Computed properties of Ti2Nb2Ge3 (R-3m)

This crystal was derived from Ti2Nb2C3 (R-3m; itself made from Nb4C3 by substitution) by replacing C by Ge.

We optimised the atoms and lattice with plane-wave r2SCAN in VASP, keeping the symmetry. We then ran optB86b-vdW (VASP) on the result. For comparison we relaxed it with PBEsol (Quantum ESPRESSO) and the machine-learned potential MACE-MPA-0.

Computing times, on virtual CPUs of a shared Intel Xeon server
Method | k-points | One run
r2SCAN (VASP) | 12×12×12 | not given
PBEsol (Quantum ESPRESSO) | 12×12×12 | 4.1 min on 8 CPUs
optB86b-vdW (VASP) | 12×12×12 | not given
OFR2 (VASP) | 12×12×12 | not given
MACE-MPA-0 | n/a | under 1 s on 1 CPU
One run is the wall time to compute the 7-atom cell from scratch, at fixed geometry with those k-points, plus any analysis of its bands, orbitals and charges, which differs between methods.

The cell's proportions changed by 40% as it relaxed. The density of states is a broadened average over interpolated bands, and can be 20% or more from the value at the Fermi level itself.

The crystal is trigonal (R-3m). Its primitive cell in POSCAR format:
Ti2Nb2Ge3
1.0
3.9529 0 0
-1.9765 -3.4233 0
0 2.2822 -9.3368
Ge Ti Nb
3 2 2
Direct
0.761 0.5219 0.2829
0 0 0
0.239 0.4781 0.7171
0.6212 0.2424 0.8636
0.3788 0.7576 0.1364
0.864 0.7281 0.5921
0.136 0.2719 0.4079

Property | Method and value
Formation energy (eV/atom) | r2SCAN gives −0.295, PBEsol gives −0.279, MACE-MPA-0 gives −0.226
Volume per atom (Å³) | r2SCAN gives 18.05, PBEsol gives 17.50, MACE-MPA-0 gives 17.84
Bulk modulus (GPa) | MACE-MPA-0 gives 114
Density of states at E_F (states/eV per atom) | r2SCAN gives 0.35, PBEsol gives 0.44, optB86b-vdW gives 0.42

It has no band gap in r2SCAN, and the states at the Fermi level are mainly Ti d and Nb d.

At 0 K, MACE-MPA-0 finds it unstable, with imaginary vibration in a supercell of 28 atoms (down to 46i cm⁻¹).